Magnetic moments of Na6Ni2O5 (P42/mnm)

The starting structure is that of K6Co2O5 (P42/mnm), with Co replaced by Ni, and K replaced by Na.

VASP relaxed the atoms and the lattice in PBE+U, with PBE PAW potentials (O, Na_pv, Ni_pv), a 520 eV cutoff, Gaussian smearing of 0.05 eV, U = 6.2 eV on Ni d and 4×4×2 k-points along the computed cell's own vectors. r2SCAN was run once at that geometry, with no U, from the same starting spins. The spins are collinear and spin–orbit coupling is left out, so no moment has an orbital part. An atom's moment is the part within a sphere round it, so the atoms' moments needn't add up to the cell's. In a test, such moments on V to Ni lay typically 0.2 to 0.4 μB from measured ordered moments. In a test, a search of spin orders like the one below ended with antiparallel spins for three in four known antiferromagnets, and with parallel ones for seven in eight ferromagnets.

Computing times, on virtual CPUs of a shared server
Method | k-points | Work | Runs | Total CPU time
PBE+U (VASP) | 4×4×2 | 1 cell of 26 atoms, relaxed | 14 | 12 h
r2SCAN (VASP) | 4×4×2 | 1 cell of 26 atoms, fixed geometry | 1 | 88 min
A total includes any relaxation, mostly from another method's geometry, and further runs for band edges, spin states, other properties or references, whose cells and meshes can differ.

A machine-learned potential finds that the relaxed structure, once disturbed, distorts and gains about 28 meV per atom or more. The PBE+U formation energy is against the pure elements, each relaxed by the same method but with no U on Ni. It includes the fitted corrections of Wang et al. (2021) that the Materials Project uses: −0.687 eV for each O and −2.541 eV for each Ni. In a test on known compounds, such values lay typically 0.05 eV per atom from measured enthalpies, and over 0.18 in one case of ten. It doesn't show whether the crystal is stable against other compounds.

The crystal is tetragonal (P42/mnm). Its 26-atom cell in fractional coordinates:
a, b, c = 6.057, 6.057, 10.805 Å; α, β, γ = 90°, 90°, 90°
O 0 0 0.5
O 0.5 0.5 0
O 0.804 0.804 0.1516
O 0.696 0.304 0.3484
O 0.804 0.804 0.8484
O 0.696 0.304 0.6516
O 0.196 0.196 0.1516
O 0.196 0.196 0.8484
O 0.304 0.696 0.6516
O 0.304 0.696 0.3484
Na 0.5 0.5 0.7842
Na 0 0 0.2842
Na 0 0 0.7158
Na 0.5 0.5 0.2158
Na 0.8256 0.1744 0
Na 0.1744 0.8256 0
Na 0.3256 0.3256 0.5
Na 0.6744 0.6744 0.5
Na 0.5 0 0.75
Na 0 0.5 0.25
Na 0 0.5 0.75
Na 0.5 0 0.25
Ni 0.2132 0.7868 0.5
Ni 0.7132 0.7132 0
Ni 0.7868 0.2132 0.5
Ni 0.2868 0.2868 0

Spin moments in μB, in the same order of atoms:
PBE+U: 0.00 0.00 0.12 −0.12 0.12 −0.12 −0.12 −0.12 0.12 0.12 0.00 0.00 0.00 0.00 0.00 0.00 0.00 0.00 0.00 0.00 0.00 0.00 1.58 1.58 −1.58 −1.58
r2SCAN: 0.00 0.00 0.18 −0.18 0.18 −0.18 −0.18 −0.18 0.18 0.18 0.00 0.00 0.00 0.00 0.00 0.00 0.00 0.00 0.00 0.00 0.00 0.00 1.36 1.36 −1.36 −1.36

Net spin moment of the 26-atom cell: PBE+U gives 0.00 μB, r2SCAN gives 0.00 μB
Formation energy: PBE+U gives −1.306 eV/atom
Volume: PBE+U gives 15.25 Å³ per atom

In PBE+U the state given has antiparallel spins that cancel, and a gap at the computed k-points. Its spins started with sizes of 3 μB on Ni. The crystal was first relaxed from a start with parallel spins, and two other patterns of signs were then tried at that geometry. The lower lay 72 meV per atom of Ni below the first state, so it was relaxed in its turn and is the one given. The first had parallel spins, with a net moment of 8.00 μB for this cell. An order that wasn't tried may lie lower. The relaxation kept the symmetry of the atoms and their starting spins. Any distortions of under 0.02 Å were then averaged out.